Relaxed structures: In2AlPAs2

In In2AlPAs2, every P atom was replaced by N or Sb. Each began in the structure of In2AlPAs2, and the atoms and the lattice relaxed within its symmetry.

In2AlNAs2 (P3m1), relaxed in PBE (VASP):
{"group": "P3m1", "cell": {"a": 3.985, "c": 9.934}, "sites": [["Al", "1b", "1/3", "2/3", 0.5852], ["As", "1b", "1/3", "2/3", 0.3367], ["As", "1c", "2/3", "1/3", 0.6702], ["In", "1a", 0, 0, 0.2179], ["In", "1c", "2/3", "1/3", 0.9412], ["N", "1a", 0, 0, 0.9987]]}

In2AlSbAs2 (P3m1), relaxed in PBE (VASP):
{"group": "P3m1", "cell": {"a": 4.37, "c": 10.75}, "sites": [["Al", "1b", "1/3", "2/3", 0.583], ["As", "1b", "1/3", "2/3", 0.3524], ["As", "1c", "2/3", "1/3", 0.6468], ["In", "1a", 0, 0, 0.2686], ["In", "1c", "2/3", "1/3", 0.8958], ["Sb", "1a", 0, 0, 0.0034]]}
